Relaxed structures: MoRh

In strained MoRh, one Rh atom in 16 was replaced by Ni or Pt. All runs used one cell of 32 atoms, in which the atoms and the lattice normal to the strained plane relaxed.

Ni substituting for Rh in MoRh (R-3m), under -1% of biaxial strain in the (0001) plane ({111} on the underlying cubic axes), 1 in 16, relaxed in PBEsol:
{"group": "R-3m", "cell": {"a": 10.776, "c": 13.478}, "sites": [["Mo", "3b", 0, 0, 0.5], ["Mo", "9d", 0, 0.5, 0.5], ["Mo", "18g", 0, 0.25, 0.5], ["Mo", "18h", 0.0828, 0.1655, 0.1652], ["Ni", "3a", 0, 0, 0], ["Rh", "9e", 0, 0.5, 0], ["Rh", "18f", 0, 0.2487, 0], ["Rh", "18h", 0.0836, 0.1673, 0.6668]]}

Pt substituting for Rh in MoRh (R-3m), under -1% of biaxial strain in the (0001) plane ({111} on the underlying cubic axes), 1 in 16, relaxed in PBEsol:
{"group": "R-3m", "cell": {"a": 10.776, "c": 13.538}, "sites": [["Mo", "3b", 0, 0, 0.5], ["Mo", "9d", 0, 0.5, 0.5], ["Mo", "18g", 0, 0.2499, 0.5], ["Mo", "18h", 0.0837, 0.1674, 0.1675], ["Pt", "3a", 0, 0, 0], ["Rh", "9e", 0, 0.5, 0], ["Rh", "18f", 0, 0.2516, 0], ["Rh", "18h", 0.0833, 0.1665, 0.6669]]}
